Computed properties of YNi2Ge (R-3m)

This crystal was built from YNi2Ga (R-3m) by replacing Ga by Ge.

How was it computed?
Our DFT code relaxed the cell in r2SCAN, with our DFT code's soft PAW datasets, plane waves to 500 eV, Gaussian smearing of 0.1 eV. A copy was also relaxed with the hybrid HSE06 (our DFT code).

Computing times, on virtual CPUs of a shared AMD EPYC server
Method | k-points | One run
r2SCAN (our DFT code) | 11×11×11 | 50 s on 1 CPU
r2SCAN-L (VASP) | 11×11×11 | not given
TPSS (VASP) | 11×11×11 | not given
HSE06 (our DFT code) | 9×9×9 | 26 s on 6 CPUs
One run is the wall time to compute the 4-atom cell from scratch, at fixed geometry with those k-points, plus any analysis of its bands, orbitals and charges, which differs between methods.

The properties listed below are for a state with no moment on Ni. The plasma energy is the unscreened one, from the bands' slopes on the Fermi surface, which was sampled on a fine grid of its own, and not on the k-mesh. It is not the plasmon's energy, which is shifted by transitions between bands. Among metals that have been measured, Drude fits to optical data mostly come within 10% of such values for simple and noble metals. They are up to about 40% lower for transition metals and their compounds, and lower still for strongly correlated ones. The mean over directions is a root mean square, and can be far from the value in any one direction: here the values in the basal plane and along c differ by a factor of up to 1.5. The resistivity is only the part that phonons cause in a perfect, ordered crystal, by the Boltzmann equation with harmonic phonons and no thermal expansion. In tests, half of 74 compounds measured 1.1 to 2 times r2SCAN's value, or 1.2 to 2.1 times PBEsol's, in part from their defects. A quarter measured more, carbides often several times as much, and a few about a third less than was computed. The mean over directions is the inverse of the mean conductivity, and is near a polycrystal's value. HSE06 tends to make a metal's bands too wide and its moments too large, so a GGA is often nearer to measurement.

What does the calculation predict?
Property | r2SCAN | HSE06
Formation energy (eV/atom) | −0.578 | −0.632
Volume per atom (Å³) | 16.49 | 16.36
Resistivity from phonons at 300 K (mean over directions), in μΩ cm | 14.7 | n/a
Drude plasma energy (mean over directions), in eV | 5.62 | n/a

It has no band gap in r2SCAN, and the states at the Fermi level are mainly Ni d and Y d. It has none in HSE06 either.

What is known of its stability?
At 0 K, r2SCAN finds no imaginary vibration in a supercell of 256 atoms.

Where are the atoms?
The crystal is trigonal (R-3m). Its primitive cell in JSON:
{"lattice_angstrom": [[-4.0448, 0.0, 0.0], [2.0224, -3.5029, 0.0], [2.0224, 1.1676, 4.6541]], "species": ["Ni", "Ni", "Ge", "Y"], "fractional": [[0.3993, 0.1996, 0.5989], [0.6007, 0.8004, 0.4011], [0.0, 0.5, 0.5], [0.0, 0.0, 0.0]]}